Relaxed structures: Rb2SnBr6

In Rb2SnBr6, a fraction x of the Br atoms was replaced by Cl. Every composition used one cell of 9 atoms with 6 of these sites, and the atoms and the lattice relaxed.

Rb2SnBrCl5 (I4mm), relaxed in PBEsol (VASP):
{"group": "I4mm", "cell": {"a": 7.214, "c": 10.187}, "sites": [["Br", "2a", 0, 0, 0.2532], ["Cl", "2a", 0, 0, 0.7581], ["Cl", "8c", 0.2401, 0.2401, 0.9984], ["Rb", "4b", 0, 0.5, 0.2486], ["Sn", "2a", 0, 0, 0.998]]}
